Relaxed structures: Pt2Ge

One point defect at a time was put into Pt2Ge: Ge vacancy; Pt vacancy; O interstitial. The perfect cell has 24 atoms. Its lattice was held, and the atoms relaxed.

Pt2Ge (I4/mmm), relaxed in r2SCAN:
{"group": "I4/mmm", "cell": {"a": 3.972, "c": 6.314}, "sites": [["Ge", "2a", 0, 0, 0], ["Pt", "4d", 0, 0.5, 0.25]]}

Pt2Ge (I4/mmm), relaxed in PBEsol:
{"group": "I4/mmm", "cell": {"a": 3.954, "c": 6.297}, "sites": [["Ge", "2a", 0, 0, 0], ["Pt", "4d", 0, 0.5, 0.25]]}

A neutral Ge vacancy in Pt2Ge (I4/mmm), 24-atom cell, relaxed in r2SCAN:
{"group": "I4/mmm", "cell": {"a": 7.945, "c": 12.628}, "sites": [["Ge", "2b", 0, 0, 0.5], ["Ge", "4c", 0, 0.5, 0], ["Ge", "8f", 0.25, 0.25, 0.25], ["Pt", "16n", 0, 0.2433, 0.1199], ["Pt", "16n", 0, 0.2505, 0.3747]]}

A neutral Ge vacancy in Pt2Ge (I4/mmm), 24-atom cell, relaxed in PBEsol:
{"group": "I4/mmm", "cell": {"a": 7.909, "c": 12.595}, "sites": [["Ge", "2b", 0, 0, 0.5], ["Ge", "4c", 0, 0.5, 0], ["Ge", "8f", 0.25, 0.25, 0.25], ["Pt", "16n", 0, 0.2427, 0.1191], ["Pt", "16n", 0, 0.2505, 0.3746]]}

A neutral Pt vacancy in Pt2Ge (I4/mmm), 24-atom cell, relaxed in r2SCAN:
{"group": "I-4m2", "cell": {"a": 7.945, "c": 12.628}, "sites": [["Ge", "8i", 0, 0.2451, 0.6275], ["Ge", "8i", 0, 0.2614, 0.1257], ["Pt", "2a", 0, 0, 0], ["Pt", "2b", 0, 0, 0.5], ["Pt", "2d", 0, 0.5, 0.75], ["Pt", "4e", 0, 0, 0.2447], ["Pt", "4f", 0, 0.5, 0.506], ["Pt", "8g", 0.2499, 0.2499, 0.5], ["Pt", "8h", 0.2448, 0.2552, 0.25]]}

A neutral Pt vacancy in Pt2Ge (I4/mmm), 24-atom cell, relaxed in PBEsol:
{"group": "I-4m2", "cell": {"a": 7.909, "c": 12.595}, "sites": [["Ge", "8i", 0, 0.2437, 0.628], ["Ge", "8i", 0, 0.2639, 0.1257], ["Pt", "2a", 0, 0, 0], ["Pt", "2b", 0, 0, 0.5], ["Pt", "2d", 0, 0.5, 0.75], ["Pt", "4e", 0, 0, 0.2428], ["Pt", "4f", 0, 0.5, 0.508], ["Pt", "8g", 0.2499, 0.2499, 0.5], ["Pt", "8h", 0.2452, 0.2548, 0.25]]}

A neutral O interstitial in Pt2Ge (I4/mmm), 24-atom cell, relaxed in r2SCAN:
{"group": "Imm2", "cell": {"a": 7.945, "b": 12.628, "c": 7.945}, "sites": [["Ge", "4c", 0.2411, 0, 0.7517], ["Ge", "4c", 0.2468, 0, 0.2544], ["Ge", "4d", 0, 0.2564, 0.021], ["Ge", "4d", 0, 0.2579, 0.4845], ["O", "2a", 0, 0, 0.7374], ["Pt", "4d", 0, 0.1226, 0.2531], ["Pt", "4d", 0, 0.1706, 0.7526], ["Pt", "4d", 0, 0.3837, 0.2523], ["Pt", "4d", 0, 0.3857, 0.7526], ["Pt", "8e", 0.2458, 0.1243, 0], ["Pt", "8e", 0.2467, 0.1268, 0.5049]]}

A neutral O interstitial in Pt2Ge (I4/mmm), 24-atom cell, relaxed in PBEsol:
{"group": "Imm2", "cell": {"a": 7.909, "b": 12.595, "c": 7.909}, "sites": [["Ge", "4c", 0.2409, 0, 0.7507], ["Ge", "4c", 0.2479, 0, 0.2598], ["Ge", "4d", 0, 0.2541, 0.0227], ["Ge", "4d", 0, 0.2592, 0.4854], ["O", "2a", 0, 0, 0.7068], ["Pt", "4d", 0, 0.1218, 0.2552], ["Pt", "4d", 0, 0.1686, 0.7533], ["Pt", "4d", 0, 0.3841, 0.2525], ["Pt", "4d", 0, 0.3844, 0.7538], ["Pt", "8e", 0.2455, 0.1219, 0.0013], ["Pt", "8e", 0.2479, 0.1298, 0.5056]]}
